Relaxed structures: GeTe

In GeTe, every Ge atom was replaced by Cd or Pb. Each began in the structure of GeTe, and the atoms and the lattice relaxed within its symmetry.

CdTe (Fm-3m), unstable to distortion according to a learned potential, relaxed in SCAN (GPAW):
{"group": "Fm-3m", "cell": {"a": 6.041}, "sites": [["Cd", "4a", 0, 0, 0], ["Te", "4b", 0, 0, 0.5]]}
